Relaxed structures: PtPdSe3S

In PtPdSe3S, one S atom in 4 was replaced by N or Cl. All runs used one cell of 24 atoms, in which the atoms and the lattice relaxed.

PtPdSe3S (P21), relaxed in rev-vdW-DF2 (VASP):
{"group": "P2_1", "cell": {"a": 5.709, "b": 7.838, "c": 5.816, "beta": 90.5}, "sites": [["Pd", "2a", 0.2651, 0.9972, 0.4995], ["Pt", "2a", 0.2434, 0.4985, 0.009], ["S", "2a", 0.3527, 0.4178, 0.3816], ["Se", "2a", 0.133, 0.5906, 0.619], ["Se", "2a", 0.1479, 0.0979, 0.8805], ["Se", "2a", 0.3699, 0.898, 0.114]]}

N substituting for S in PtPdSe3S (P21), 1 in 4, relaxed in rev-vdW-DF2 (VASP):
24
Lattice="-5.6773 0.0634 -5.7357 5.7422 0.0072 -5.7982 5.7585 -7.4996 0.026" pbc="T T T"
Se 5.03 -6.702 -9.278
S 2.074 -4.381 -9.312
Pd 4.317 -3.865 -8.648
Pd 1.532 0.005 -8.646
S -1.975 -0.612 -7.968
S 3.71 -0.648 -7.991
Se 0.814 -3.064 -7.901
Se 0.916 -6.662 -6.363
Se 6.62 -6.674 -6.41
Se 3.665 -4.513 -6.335
Pt 7.203 -3.802 -5.785
Pt -1.378 0.015 -5.8
Pt 4.324 -0.007 -5.826
Pt 1.494 -3.648 -5.563
Se 4.98 -2.923 -5.144
Se -3.599 -0.778 -5.09
Se 2.097 -0.806 -5.129
Se -0.799 -2.977 -5.018
N 2.108 -3.98 -3.567
Se 4.986 -6.776 -3.503
Pd 4.136 -3.62 -2.92
Pd 1.503 -0.031 -2.874
Se 0.95 -3.14 -2.342
Se 3.657 -4.561 -0.731

Cl substituting for S in PtPdSe3S (P21), 1 in 4, relaxed in rev-vdW-DF2 (VASP):
24
Lattice="-5.7027 -0.0098 -5.8163 5.8317 -0.1199 -5.9404 5.8637 -7.5004 -0.1771" pbc="T T T"
Se 5.148 -6.902 -9.635
S 2.241 -4.47 -9.65
Pd 4.44 -3.86 -8.96
Pd 1.558 -0.171 -8.775
Se 0.959 -3.138 -8.234
S 3.754 -0.749 -8.106
S -2 -0.708 -8.042
Se 6.74 -6.841 -6.724
Se 3.872 -4.642 -6.736
Se 0.954 -6.744 -6.649
Pt 1.577 -4.006 -6.073
Pt 7.31 -3.686 -5.956
Pt -1.397 -0.052 -5.865
Pt 4.373 -0.116 -5.919
Se -0.59 -3.103 -5.264
Se 5.034 -3.026 -5.317
Se 2.143 -0.86 -5.158
Se -3.617 -0.807 -5.115
Cl 2.339 -4.764 -3.932
Se 5.082 -6.832 -3.753
Pd 4.424 -3.855 -3.09
Pd 1.491 -0.086 -2.888
Se 0.704 -2.691 -2.201
Se 3.643 -4.449 -0.81
